TiNbCu3Al3 (P-4m2)

This crystal was derived from TiWCu3Al3 (P-4m2; itself made from TiMoAl6 by substitution) by replacing W by Nb.

How was it computed?
Quantum ESPRESSO relaxed the cell in PBE, with GBRV 1.5 ultrasoft PBE pseudopotentials, cutoffs of 50 Ry for the orbitals and 400 Ry for the density, and Gaussian smearing of 0.1 eV. A copy was also relaxed with the machine-learned potential SevenNet-l3i5.

Computing times, on virtual CPUs of a shared server
Method | k-points | One run
PBE (Quantum ESPRESSO) | 9×9×4 | 2.3 min on 8 CPUs
SevenNet-l3i5 | n/a | under 1 s on 1 CPU
One run is the wall time to compute the 8-atom cell from scratch, at fixed geometry with those k-points, plus any analysis of its bands, orbitals and charges, which differs between methods.

A machine-learned potential finds that this structure, once disturbed, distorts and gains at least 18 meV per atom. The density of states is a broadened average over interpolated bands, and can be 20% or more from the value at the Fermi level itself.

Where are the atoms?
The crystal is tetragonal (P-4m2). Its primitive cell in extended XYZ format, in Å:
8
Lattice="3.8436 0 0 0 3.8436 0 0 0 7.9645" pbc="T T T"
Al 1.922 1.922 0
Al 1.922 0 2.055
Al 0 1.922 5.909
Ti 1.922 1.922 3.982
Cu 0 0 3.982
Cu 0 1.922 2.109
Cu 1.922 0 5.855
Nb 0 0 0

What does the calculation predict?
Formation energy (eV/atom): PBE gives −0.091, SevenNet-l3i5 gives −0.207
Volume per atom (Å³): PBE gives 14.71, SevenNet-l3i5 gives 14.85
Bulk modulus (GPa): SevenNet-l3i5 gives 126
Density of states at E_F (states/eV per atom): PBE gives 0.96

It has no band gap in PBE.

What is known of its stability?
At 0 K, SevenNet-l3i5 finds no imaginary vibration in a supercell of 32 atoms.